Relaxed structures: Si

Films of Si with (110) faces were cut to different thicknesses. Each has the bulk's composition, and bare surfaces. The in-plane lattice was held at the bulk's, and all atoms relaxed.

The (110) surface of Si (I41/amd), 6.8 Å film, relaxed in PBE (GPAW):
4
Lattice="2.6731 0 0 -1.3366 3.3963 0 0 0 18.0941" pbc="T T F"
Si 1.337 0 6.508
Si 0.668 1.698 8.133
Si 0 0 9.961
Si -0.668 1.698 11.586

The (110) surface of Si (I41/amd), 8.5 Å film, relaxed in PBE (GPAW):
5
Lattice="2.6731 0 0 -1.3366 3.3963 0 0 0 19.7921" pbc="T T F"
Si 1.337 0 6.568
Si 0.668 1.698 8.155
Si 0 0 9.896
Si -0.668 1.698 11.637
Si 1.337 0 13.224

The (110) surface of Si (I41/amd), 10.2 Å film, relaxed in PBE (GPAW):
6
Lattice="2.6731 0 0 -1.3366 3.3963 0 0 0 21.4901" pbc="T T F"
Si 1.337 0 6.485
Si 0.668 1.698 8.116
Si 0 0 9.892
Si -0.668 1.698 11.598
Si 1.337 0 13.374
Si 0.668 1.698 15.005

The (110) surface of Si (I41/amd), 11.9 Å film, relaxed in PBE (GPAW):
7
Lattice="2.6731 0 0 -1.3366 3.3963 0 0 0 23.1881" pbc="T T F"
Si 1.337 0 6.534
Si 0.668 1.698 8.144
Si 0 0 9.897
Si -0.668 1.698 11.594
Si 1.337 0 13.291
Si 0.668 1.698 15.045
Si 0 0 16.654
